Relaxed structures: Nb14RuPt

One point defect at a time was put into Nb14RuPt: Nb vacancy (site 4 of 6); Nb vacancy (site 6 of 6); H interstitial. The perfect cell has 32 atoms. Its lattice was held, and the atoms relaxed.

Nb14RuPt (Cmmm), relaxed in r2SCAN:
{"group": "Cmmm", "cell": {"a": 6.553, "b": 9.315, "c": 9.149}, "sites": [["Nb", "2a", 0, 0, 0], ["Nb", "2b", 0, 0.5, 0], ["Nb", "4e", 0.25, 0.25, 0], ["Nb", "4f", 0.25, 0.25, 0.5], ["Nb", "8n", 0, 0.2486, 0.255], ["Nb", "8o", 0.244, 0.5, 0.2568], ["Pt", "2d", 0, 0, 0.5], ["Ru", "2c", 0, 0.5, 0.5]]}

Nb14RuPt (Cmmm), relaxed in PBEsol:
{"group": "Cmmm", "cell": {"a": 6.506, "b": 9.209, "c": 9.085}, "sites": [["Nb", "2a", 0, 0, 0], ["Nb", "2b", 0, 0.5, 0], ["Nb", "4e", 0.25, 0.25, 0], ["Nb", "4f", 0.25, 0.25, 0.5], ["Nb", "8n", 0, 0.2486, 0.2551], ["Nb", "8o", 0.2442, 0.5, 0.2561], ["Pt", "2d", 0, 0, 0.5], ["Ru", "2c", 0, 0.5, 0.5]]}

A neutral Nb vacancy (site 4 of 6) in Nb14RuPt (Cmmm), 32-atom cell, relaxed in r2SCAN:
{"group": "C2/m", "cell": {"a": 11.389, "b": 18.298, "c": 6.553, "beta": 125.13}, "sites": [["Nb", "2a", 0, 0, 0], ["Nb", "2b", 0, 0.5, 0], ["Nb", "2d", 0, 0.5, 0.5], ["Nb", "4e", 0.25, 0.25, 0], ["Nb", "4f", 0.25, 0.25, 0.5], ["Nb", "4g", 0, 0.2529, 0], ["Nb", "4h", 0, 0.2484, 0.5], ["Nb", "8j", 0.0008, 0.1203, 0.7522], ["Nb", "8j", 0.0014, 0.377, 0.7518], ["Nb", "8j", 0.2464, 0.1174, 0.7388], ["Nb", "8j", 0.2472, 0.1226, 0.2516], ["Pt", "4i", 0.2496, 0, 0.0033], ["Ru", "4i", 0.2455, 0.5, 0.5044]]}

A neutral Nb vacancy (site 4 of 6) in Nb14RuPt (Cmmm), 32-atom cell, relaxed in PBEsol:
{"group": "C2/m", "cell": {"a": 11.276, "b": 18.17, "c": 6.506, "beta": 125.24}, "sites": [["Nb", "2a", 0, 0, 0], ["Nb", "2b", 0, 0.5, 0], ["Nb", "2d", 0, 0.5, 0.5], ["Nb", "4e", 0.25, 0.25, 0], ["Nb", "4f", 0.25, 0.25, 0.5], ["Nb", "4g", 0, 0.2524, 0], ["Nb", "4h", 0, 0.2487, 0.5], ["Nb", "8j", 0.0008, 0.1202, 0.7518], ["Nb", "8j", 0.0013, 0.3772, 0.7517], ["Nb", "8j", 0.2464, 0.1183, 0.7392], ["Nb", "8j", 0.2474, 0.1226, 0.2515], ["Pt", "4i", 0.2492, 0, 0.001], ["Ru", "4i", 0.2465, 0.5, 0.5033]]}

A neutral Nb vacancy (site 6 of 6) in Nb14RuPt (Cmmm), 32-atom cell, relaxed in r2SCAN:
31
Lattice="6.5534 0 0 0 -9.3152 0 -3.2767 4.6576 -9.149" pbc="T T T"
Nb -0.108 -4.658 -9.054
Nb 3.276 -4.658 -9.103
Nb 1.625 -2.358 -9.129
Nb 0.017 0 -9.133
Nb 3.264 0 -9.129
Nb 1.625 2.358 -9.129
Nb 3.299 -2.407 -6.834
Nb 0.003 -2.339 -6.838
Nb -1.669 0 -6.782
Nb 1.686 0 -6.811
Nb 0.003 2.339 -6.838
Nb 3.299 2.407 -6.834
Nb 1.564 -4.658 -6.729
Nb -1.618 -6.951 -4.576
Ru -0.053 -4.658 -4.56
Pt 3.387 -4.658 -4.609
Nb -1.618 -2.365 -4.576
Nb 1.656 -2.336 -4.594
Pt 0.034 0 -4.581
Ru 3.252 0 -4.605
Nb 1.656 2.336 -4.594
Nb 1.607 -4.658 -2.439
Nb 4.863 0 -2.389
Nb -0.007 -7.019 -2.334
Nb 3.281 -6.999 -2.337
Nb 4.958 -4.658 -2.33
Nb -0.007 -2.296 -2.334
Nb 3.281 -2.316 -2.337
Nb 1.667 0 -2.315
Nb 1.625 -6.944 -0.012
Nb 1.625 -2.372 -0.012

A neutral Nb vacancy (site 6 of 6) in Nb14RuPt (Cmmm), 32-atom cell, relaxed in PBEsol:
31
Lattice="6.5063 0 0 0 -9.2094 0 -3.2532 4.6047 -9.085" pbc="T T T"
Nb 1.613 -2.335 -9.066
Nb 0.017 0 -9.073
Nb 3.241 0 -9.067
Nb 1.613 2.335 -9.066
Nb -0.099 -4.605 -8.995
Nb 3.245 -4.605 -9.042
Nb 3.275 -2.379 -6.781
Nb 0.005 -2.304 -6.785
Nb 1.672 0 -6.768
Nb 0.005 2.304 -6.785
Nb 3.275 2.379 -6.781
Nb 1.549 -4.605 -6.696
Nb -1.655 0 -6.74
Nb 1.644 -6.893 -4.561
Pt 3.367 -4.605 -4.58
Nb 1.644 -2.316 -4.561
Ru 3.224 0 -4.569
Nb -1.605 -6.882 -4.547
Ru -0.067 -4.605 -4.535
Nb -1.605 -2.328 -4.547
Pt 0.041 0 -4.548
Nb 1.598 -4.605 -2.414
Nb 4.831 0 -2.367
Nb -0.006 -6.937 -2.317
Nb 3.257 -6.918 -2.319
Nb 4.92 -4.605 -2.309
Nb -0.006 -2.272 -2.317
Nb 3.257 -2.292 -2.319
Nb 1.655 0 -2.294
Nb 1.613 -6.868 -0.01
Nb 1.613 -2.341 -0.01

A neutral H interstitial in Nb14RuPt (Cmmm), 32-atom cell, relaxed in r2SCAN:
33
Lattice="6.5534 0 0 0 -9.3152 0 -3.2767 4.6576 -9.149" pbc="T T T"
Nb 3.277 -4.641 -9.079
Nb -1.638 -2.326 -9.142
Nb 1.638 -2.326 -9.142
Nb 0 -0.002 -9.144
Nb -1.631 2.321 -9.143
Nb 1.631 2.321 -9.143
Nb -1.595 -4.655 -6.792
Nb 1.595 -4.655 -6.792
Nb 0 -2.316 -6.814
Nb 3.277 -2.336 -6.807
Nb -1.679 0 -6.806
Nb 1.679 0 -6.806
Nb 0 2.309 -6.822
Nb 3.277 2.341 -6.817
Ru 0 -4.666 -4.581
Pt 3.277 -4.655 -4.573
Nb 1.64 -2.33 -4.573
Nb 4.913 -2.33 -4.573
Pt 0 -0.003 -4.601
Ru 3.277 0.01 -4.58
Nb -1.637 2.332 -4.583
Nb 1.637 2.332 -4.583
Nb 0 -2.37 -2.363
Nb 1.715 0.024 -2.377
Nb 4.839 0.024 -2.377
Nb 0 -6.986 -2.344
Nb 3.277 -6.953 -2.338
Nb 1.605 -4.668 -2.346
Nb 4.949 -4.668 -2.346
Nb 3.277 -2.339 -2.335
H 0 -0.564 -1.732
Nb 3.277 -9.313 0
Nb 0 -4.66 0

A neutral H interstitial in Nb14RuPt (Cmmm), 32-atom cell, relaxed in PBEsol:
33
Lattice="6.5063 0 0 0 -9.2094 0 -3.2532 4.6047 -9.085" pbc="T T T"
Nb -1.625 -2.3 -9.078
Nb 1.625 -2.3 -9.078
Nb 0 -0.001 -9.08
Nb -1.62 2.297 -9.082
Nb 1.62 2.297 -9.082
Nb 3.253 -4.587 -9.012
Nb 0 -2.289 -6.765
Nb 3.253 -2.309 -6.759
Nb -1.665 0.001 -6.764
Nb 1.665 0.001 -6.764
Nb 0 2.283 -6.774
Nb 3.253 2.315 -6.769
Nb -1.584 -4.603 -6.749
Nb 1.584 -4.603 -6.749
Pt 0 -0.004 -4.565
Ru 3.253 0.01 -4.552
Nb -1.625 2.304 -4.55
Nb 1.625 2.304 -4.55
Ru 0 -4.613 -4.547
Pt 3.253 -4.603 -4.54
Nb 1.629 -2.304 -4.542
Nb 4.877 -2.304 -4.542
Nb 1.703 0.023 -2.356
Nb 4.803 0.023 -2.356
Nb 0 -6.91 -2.326
Nb 3.253 -6.873 -2.322
Nb 1.595 -4.616 -2.323
Nb 4.911 -4.616 -2.323
Nb 0 -2.347 -2.348
Nb 3.253 -2.313 -2.32
H 0 -0.555 -1.717
Nb 3.253 -9.207 -0.001
Nb 0 -4.606 -0.001
